Relaxed structures: Fe2CoNi

In Fe2CoNi, every Fe atom was replaced by Mn, Mo or W. Each began in the structure of Fe2CoNi, and the atoms and the lattice relaxed within its symmetry.

W2CoNi (P4/mmm), spin-polarized, not the ground state, unstable to distortion according to a learned potential, relaxed in PBEsol (VASP):
{"group": "P4/mmm", "cell": {"a": 3.156, "c": 5.22}, "sites": [["Co", "1d", 0.5, 0.5, 0.5], ["Ni", "1c", 0.5, 0.5, 0], ["W", "2g", 0, 0, 0.2526]]}
